Relaxed structures: Mo3Se4Te2

In Mo3Se4Te2, every Mo atom was replaced by Ti, V or Sn. Each began in the structure of Mo3Se4Te2, and the atoms and the lattice relaxed within its symmetry.

Mo3Se4Te2 (P-6m2), unstable to distortion according to a learned potential, relaxed in r2SCAN+D3(BJ) (VASP):
{"group": "P-6m2", "cell": {"a": 3.376, "c": 20.686}, "sites": [["Mo", "1e", "2/3", "1/3", 0], ["Mo", "2g", 0, 0, 0.3296], ["Se", "2i", "2/3", "1/3", 0.2506], ["Se", "2i", "2/3", "1/3", 0.4086], ["Te", "2g", 0, 0, 0.0898]]}

Mo3Se4Te2 (P-6m2), unstable to distortion according to a learned potential, relaxed in rev-vdW-DF2 (VASP):
{"group": "P-6m2", "cell": {"a": 3.377, "c": 20.702}, "sites": [["Mo", "1e", "2/3", "1/3", 0], ["Mo", "2g", 0, 0, 0.329], ["Se", "2i", "2/3", "1/3", 0.2492], ["Se", "2i", "2/3", "1/3", 0.4088], ["Te", "2g", 0, 0, 0.0907]]}

Ti3Se4Te2 (P-6m2), unstable to distortion according to a learned potential, relaxed in rev-vdW-DF2 (VASP):
{"group": "P-6m2", "cell": {"a": 3.538, "c": 19.932}, "sites": [["Se", "2i", "2/3", "1/3", 0.2532], ["Se", "2i", "2/3", "1/3", 0.4134], ["Te", "2g", 0, 0, 0.0933], ["Ti", "1e", "2/3", "1/3", 0], ["Ti", "2g", 0, 0, 0.3342]]}

V3Se4Te2 (P-6m2), spin-polarized, unstable to distortion according to a learned potential, relaxed in rev-vdW-DF2 (VASP):
{"group": "P-6m2", "cell": {"a": 3.388, "c": 20.085}, "sites": [["Se", "2i", "2/3", "1/3", 0.2531], ["Se", "2i", "2/3", "1/3", 0.4099], ["Te", "2g", 0, 0, 0.091], ["V", "1e", "2/3", "1/3", 0], ["V", "2g", 0, 0, 0.3317]]}

Sn3Se4Te2 (P-6m2), unstable to distortion according to a learned potential, relaxed in rev-vdW-DF2 (VASP):
{"group": "P-6m2", "cell": {"a": 4.103, "c": 17.819}, "sites": [["Se", "2i", "2/3", "1/3", 0.2406], ["Se", "2i", "2/3", "1/3", 0.4321], ["Sn", "1e", "2/3", "1/3", 0], ["Sn", "2g", 0, 0, 0.3331], ["Te", "2g", 0, 0, 0.109]]}

Ti3Se4Te2 (P-6m2), held on the lattice of Mo3Se4Te2, relaxed in r2SCAN+D3(BJ) (VASP):
{"group": "P-6m2", "cell": {"a": 3.376, "c": 20.705}, "sites": [["Se", "2i", "2/3", "1/3", 0.2546], ["Se", "2i", "2/3", "1/3", 0.4117], ["Te", "2g", 0, 0, 0.0928], ["Ti", "1e", "2/3", "1/3", 0], ["Ti", "2g", 0, 0, 0.3336]]}

Ti3Se4Te2 (P-6m2), held on the lattice of Mo3Se4Te2, relaxed in rev-vdW-DF2 (VASP):
{"group": "P-6m2", "cell": {"a": 3.377, "c": 20.717}, "sites": [["Se", "2i", "2/3", "1/3", 0.2543], ["Se", "2i", "2/3", "1/3", 0.413], ["Te", "2g", 0, 0, 0.0947], ["Ti", "1e", "2/3", "1/3", 0], ["Ti", "2g", 0, 0, 0.3343]]}
